Relaxed structures: InGa2Al2N5

One point defect at a time was put into InGa2Al2N5: Al-on-Ga antisite (6-fold site); In vacancy. The perfect cell has 50 atoms. Its lattice was held, and the atoms relaxed.

InGa2Al2N5 (I4mm), relaxed in r2SCAN:
{"group": "I4mm", "cell": {"a": 3.023, "c": 21.345}, "sites": [["Al", "2a", 0, 0, 0.1049], ["Al", "2a", 0, 0, 0.2927], ["Ga", "2a", 0, 0, 0.5095], ["Ga", "2a", 0, 0, 0.6988], ["In", "2a", 0, 0, 0.8998], ["N", "2a", 0, 0, 0.0094], ["N", "2a", 0, 0, 0.1973], ["N", "2a", 0, 0, 0.3932], ["N", "2a", 0, 0, 0.6029], ["N", "2a", 0, 0, 0.7916]]}

InGa2Al2N5 (I4mm), relaxed in r2SCAN+SOC:
{"group": "I4mm", "cell": {"a": 3.023, "c": 21.345}, "sites": [["Al", "2a", 0, 0, 0.1048], ["Al", "2a", 0, 0, 0.2927], ["Ga", "2a", 0, 0, 0.5094], ["Ga", "2a", 0, 0, 0.6988], ["In", "2a", 0, 0, 0.8998], ["N", "2a", 0, 0, 0.0094], ["N", "2a", 0, 0, 0.1973], ["N", "2a", 0, 0, 0.3932], ["N", "2a", 0, 0, 0.6029], ["N", "2a", 0, 0, 0.7916]]}

A neutral Al-on-Ga antisite (6-fold site) in InGa2Al2N5 (I4mm), 50-atom cell, relaxed in r2SCAN:
{"group": "I4", "cell": {"a": 6.76, "c": 21.345}, "sites": [["Al", "2a", 0, 0, 0.3071], ["Al", "2a", 0, 0, 0.4957], ["Al", "2a", 0, 0, 0.902], ["Al", "8c", 0.0976, 0.2995, 0.8087], ["Al", "8c", 0.1001, 0.3015, 0.9951], ["Ga", "2a", 0, 0, 0.0862], ["Ga", "8c", 0.1005, 0.2995, 0.5918], ["Ga", "8c", 0.101, 0.3001, 0.4017], ["In", "2a", 0, 0, 0.7011], ["In", "8c", 0.0994, 0.2982, 0.2002], ["N", "2a", 0, 0, 0.2136], ["N", "2a", 0, 0, 0.4021], ["N", "2a", 0, 0, 0.5902], ["N", "2a", 0, 0, 0.8097], ["N", "2a", 0, 0, 0.9943], ["N", "8c", 0.0976, 0.3002, 0.4971], ["N", "8c", 0.0983, 0.2968, 0.0901], ["N", "8c", 0.0986, 0.2942, 0.9028], ["N", "8c", 0.0993, 0.3002, 0.7033], ["N", "8c", 0.1011, 0.3039, 0.3087]]}

A neutral Al-on-Ga antisite (6-fold site) in InGa2Al2N5 (I4mm), 50-atom cell, relaxed in PBEsol:
{"group": "I4", "cell": {"a": 6.761, "c": 21.349}, "sites": [["Al", "2a", 0, 0, 0.3069], ["Al", "2a", 0, 0, 0.4957], ["Al", "2a", 0, 0, 0.9017], ["Al", "8c", 0.0984, 0.2995, 0.8079], ["Al", "8c", 0.1002, 0.301, 0.9952], ["Ga", "2a", 0, 0, 0.0872], ["Ga", "8c", 0.1002, 0.2995, 0.5919], ["Ga", "8c", 0.1003, 0.3005, 0.4014], ["In", "2a", 0, 0, 0.7011], ["In", "8c", 0.0995, 0.2984, 0.1999], ["N", "2a", 0, 0, 0.2125], ["N", "2a", 0, 0, 0.4022], ["N", "2a", 0, 0, 0.5907], ["N", "2a", 0, 0, 0.8094], ["N", "2a", 0, 0, 0.9947], ["N", "8c", 0.0981, 0.3002, 0.4973], ["N", "8c", 0.0984, 0.2943, 0.9027], ["N", "8c", 0.0986, 0.2973, 0.0905], ["N", "8c", 0.0993, 0.3002, 0.7042], ["N", "8c", 0.1007, 0.303, 0.3084]]}

A neutral Al-on-Ga antisite (6-fold site) in InGa2Al2N5 (I4mm), 50-atom cell, relaxed in r2SCAN+SOC:
{"group": "I4", "cell": {"a": 6.759, "c": 21.345}, "sites": [["Al", "2a", 0, 0, 0.3072], ["Al", "2a", 0, 0, 0.4958], ["Al", "2a", 0, 0, 0.9021], ["Al", "8c", 0.0976, 0.2996, 0.8088], ["Al", "8c", 0.1001, 0.3017, 0.9952], ["Ga", "2a", 0, 0, 0.086], ["Ga", "8c", 0.1006, 0.2995, 0.5919], ["Ga", "8c", 0.101, 0.3001, 0.4017], ["In", "2a", 0, 0, 0.7012], ["In", "8c", 0.0994, 0.2981, 0.2001], ["N", "2a", 0, 0, 0.214], ["N", "2a", 0, 0, 0.4021], ["N", "2a", 0, 0, 0.5902], ["N", "2a", 0, 0, 0.8097], ["N", "2a", 0, 0, 0.9942], ["N", "8c", 0.0975, 0.3002, 0.4971], ["N", "8c", 0.0982, 0.2966, 0.0901], ["N", "8c", 0.0987, 0.2942, 0.9028], ["N", "8c", 0.0993, 0.3002, 0.7029], ["N", "8c", 0.1013, 0.3041, 0.3087]]}

A neutral In vacancy in InGa2Al2N5 (I4mm), 50-atom cell, relaxed in r2SCAN:
{"group": "I4", "cell": {"a": 6.76, "c": 21.345}, "sites": [["Al", "2a", 0, 0, 0.3072], ["Al", "2a", 0, 0, 0.495], ["Al", "8c", 0.0947, 0.2888, 0.8054], ["Al", "8c", 0.0997, 0.3034, 0.9963], ["Ga", "2a", 0, 0, 0.0891], ["Ga", "2a", 0, 0, 0.9025], ["Ga", "8c", 0.0967, 0.2901, 0.5942], ["Ga", "8c", 0.1, 0.3014, 0.4012], ["In", "8c", 0.1121, 0.3026, 0.2002], ["N", "2a", 0, 0, 0.2095], ["N", "2a", 0, 0, 0.4018], ["N", "2a", 0, 0, 0.5868], ["N", "2a", 0, 0, 0.81], ["N", "2a", 0, 0, 0.9961], ["N", "8c", 0.0995, 0.3021, 0.4973], ["N", "8c", 0.1006, 0.3022, 0.9024], ["N", "8c", 0.102, 0.2973, 0.0909], ["N", "8c", 0.1025, 0.3103, 0.7046], ["N", "8c", 0.1091, 0.3001, 0.308]]}

A neutral In vacancy in InGa2Al2N5 (I4mm), 50-atom cell, relaxed in PBEsol:
{"group": "I4", "cell": {"a": 6.761, "c": 21.349}, "sites": [["Al", "2a", 0, 0, 0.307], ["Al", "2a", 0, 0, 0.4953], ["Al", "8c", 0.0955, 0.2907, 0.8051], ["Al", "8c", 0.0997, 0.3028, 0.9964], ["Ga", "2a", 0, 0, 0.0899], ["Ga", "2a", 0, 0, 0.9022], ["Ga", "8c", 0.0968, 0.2907, 0.5947], ["Ga", "8c", 0.1, 0.3012, 0.4012], ["In", "8c", 0.1119, 0.3027, 0.2], ["N", "2a", 0, 0, 0.209], ["N", "2a", 0, 0, 0.4019], ["N", "2a", 0, 0, 0.5871], ["N", "2a", 0, 0, 0.8095], ["N", "2a", 0, 0, 0.9961], ["N", "8c", 0.0999, 0.302, 0.4975], ["N", "8c", 0.1008, 0.3022, 0.9022], ["N", "8c", 0.101, 0.2974, 0.0911], ["N", "8c", 0.1028, 0.3103, 0.7045], ["N", "8c", 0.1068, 0.3001, 0.3078]]}

A neutral In vacancy in InGa2Al2N5 (I4mm), 50-atom cell, relaxed in r2SCAN+SOC:
{"group": "I4", "cell": {"a": 6.759, "c": 21.345}, "sites": [["Al", "2a", 0, 0, 0.3072], ["Al", "2a", 0, 0, 0.495], ["Al", "8c", 0.0947, 0.2889, 0.8054], ["Al", "8c", 0.0997, 0.3034, 0.9963], ["Ga", "2a", 0, 0, 0.0892], ["Ga", "2a", 0, 0, 0.9025], ["Ga", "8c", 0.0967, 0.2901, 0.5942], ["Ga", "8c", 0.1, 0.3014, 0.4012], ["In", "8c", 0.1121, 0.3027, 0.2002], ["N", "2a", 0, 0, 0.2095], ["N", "2a", 0, 0, 0.4018], ["N", "2a", 0, 0, 0.5868], ["N", "2a", 0, 0, 0.8099], ["N", "2a", 0, 0, 0.9961], ["N", "8c", 0.0995, 0.3021, 0.4973], ["N", "8c", 0.1006, 0.3022, 0.9024], ["N", "8c", 0.1021, 0.2973, 0.0909], ["N", "8c", 0.1026, 0.3103, 0.7046], ["N", "8c", 0.1091, 0.3001, 0.308]]}
